Computed properties of TaWRh3Co3 (P-4m2)

This crystal was modelled from TiWRh3Co3 (P-4m2; itself made from TaCo3 by substitution) by replacing Ti by Ta.

Method
The DFT code relaxed the cell in PBE, with the DFT code's soft PAW datasets, plane waves to 420 eV, Gaussian smearing of 0.1 eV. That geometry also served for r2SCAN. A copy was also relaxed with the machine-learned potential SevenNet-0.

Computing times, on virtual CPUs of a shared Intel Xeon (Granite Rapids) server
Method | k-points | Work | Runs | Total CPU time
PBE | 10×10×5 | 4 cells of 8 atoms, relaxed | 27 | 81 min
r2SCAN | 10×10×5 | 2 cells of 8 atoms, fixed geometry | 11 | 9.1 min
SevenNet-0 | n/a | 4 cells of 8 atoms, relaxed, with phonons and elastic constants | 138 | 0.8 min
This crystal was computed as one of a series. A total includes any relaxation, mostly from another method's geometry, and further runs for band edges, spin states, other properties or references, whose cells and meshes can differ.

Bulk TaWRh3Co3 was computed with parallel spins. At its relaxed geometry under PBE, one antiparallel start ends within 15 meV per magnetic atom, so the true order is left open.

Properties
Property | Method and value
Formation energy (eV/atom) | PBE gives −0.278, SevenNet-0 gives −0.256
Spin moment per atom (μB) | PBE gives 0.07, r2SCAN gives 0.34
Volume per atom (Å³) | PBE gives 13.26, SevenNet-0 gives 13.45
Bulk modulus (GPa) | SevenNet-0 gives 217

It has no band gap in PBE, and the states at the Fermi level are mainly Co d and Rh d.

Stability
At 0 K, SevenNet-0 finds no imaginary vibration in a supercell of 32 atoms.

Structure
The crystal is tetragonal (P-4m2). Its primitive cell in JSON:
{"lattice_angstrom": [[3.7493, 0.0, 0.0], [0.0, 3.7493, 0.0], [0.0, 0.0, 7.5487]], "species": ["Ta", "Co", "Co", "Co", "Rh", "Rh", "Rh", "W"], "fractional": [[0.0, 0.0, 0.5], [0.5, 0.5, 0.0], [0.0, 0.5, 0.2359], [0.5, 0.0, 0.7641], [0.5, 0.0, 0.2396], [0.5, 0.5, 0.5], [0.0, 0.5, 0.7604], [0.0, 0.0, 0.0]]}